Relaxed structures: ZrN

In ZrN, every Zr atom was replaced by Cr, Hf or Ta. Each began in the structure of ZrN, and the atoms and the lattice relaxed within its symmetry.

CrN (Fm-3m), spin-polarized, not the ground state, relaxed in PBE (Quantum ESPRESSO):
{"group": "Fm-3m", "cell": {"a": 4.168}, "sites": [["Cr", "4b", 0, 0, 0.5], ["N", "4a", 0, 0, 0]]}

TaN (Fm-3m), unstable to distortion according to a learned potential, relaxed in PBE (Quantum ESPRESSO):
{"group": "Fm-3m", "cell": {"a": 4.415}, "sites": [["N", "4a", 0, 0, 0], ["Ta", "4b", 0, 0, 0.5]]}

TaN (Fm-3m), unstable to distortion according to a learned potential, relaxed in LDA (GPAW):
{"group": "Fm-3m", "cell": {"a": 4.342}, "sites": [["N", "4a", 0, 0, 0], ["Ta", "4b", 0, 0, 0.5]]}

TaN (Fm-3m), held on the lattice of ZrN, relaxed in PBE (Quantum ESPRESSO):
{"group": "Fm-3m", "cell": {"a": 4.596}, "sites": [["N", "4a", 0, 0, 0], ["Ta", "4b", 0, 0, 0.5]]}

TaN (Fm-3m), held on the lattice of ZrN, relaxed in LDA (SIESTA):
{"group": "Fm-3m", "cell": {"a": 4.532}, "sites": [["N", "4a", 0, 0, 0], ["Ta", "4b", 0, 0, 0.5]]}
